Relaxed structures: Pt6Ni5Si

In Pt6Ni5Si, every Ni atom was replaced by Co or Pd. Each began in the structure of Pt6Ni5Si, and the atoms and the lattice relaxed within its symmetry.

Pt6Ni5Si (Cmmm), spin-polarized, relaxed in PBEsol:
{"group": "Cmmm", "cell": {"a": 3.835, "b": 11.522, "c": 7.001}, "sites": [["Ni", "2a", 0, 0, 0], ["Ni", "4i", 0, 0.3379, 0], ["Ni", "4j", 0, 0.3275, 0.5], ["Pt", "4l", 0, 0.5, 0.2639], ["Pt", "8n", 0, 0.166, 0.2503], ["Si", "2d", 0, 0, 0.5]]}

Pt6Co5Si (Cmmm), spin-polarized, relaxed in PBEsol:
{"group": "Cmmm", "cell": {"a": 3.789, "b": 11.445, "c": 7.204}, "sites": [["Co", "2a", 0, 0, 0], ["Co", "4i", 0, 0.3346, 0], ["Co", "4j", 0, 0.3226, 0.5], ["Pt", "4l", 0, 0.5, 0.2604], ["Pt", "8n", 0, 0.166, 0.2492], ["Si", "2d", 0, 0, 0.5]]}

Pt6Pd5Si (Cmmm), relaxed in PBEsol:
{"group": "Cmmm", "cell": {"a": 3.874, "b": 11.763, "c": 7.66}, "sites": [["Pd", "2a", 0, 0, 0], ["Pd", "4i", 0, 0.3341, 0], ["Pd", "4j", 0, 0.3337, 0.5], ["Pt", "4l", 0, 0.5, 0.2642], ["Pt", "8n", 0, 0.1642, 0.2544], ["Si", "2d", 0, 0, 0.5]]}

Pt6Pd5Si (Cmmm), held on the lattice of Pt6Ni5Si, relaxed in r2SCAN:
{"group": "Cmmm", "cell": {"a": 3.866, "b": 11.601, "c": 7.029}, "sites": [["Pd", "2a", 0, 0, 0], ["Pd", "4i", 0, 0.3337, 0], ["Pd", "4j", 0, 0.3302, 0.5], ["Pt", "4l", 0, 0.5, 0.2669], ["Pt", "8n", 0, 0.1618, 0.2553], ["Si", "2d", 0, 0, 0.5]]}

Pt6Pd5Si (Cmmm), held on the lattice of Pt6Ni5Si, relaxed in PBEsol:
{"group": "Cmmm", "cell": {"a": 3.835, "b": 11.522, "c": 7.001}, "sites": [["Pd", "2a", 0, 0, 0], ["Pd", "4i", 0, 0.3338, 0], ["Pd", "4j", 0, 0.331, 0.5], ["Pt", "4l", 0, 0.5, 0.265], ["Pt", "8n", 0, 0.1625, 0.255], ["Si", "2d", 0, 0, 0.5]]}
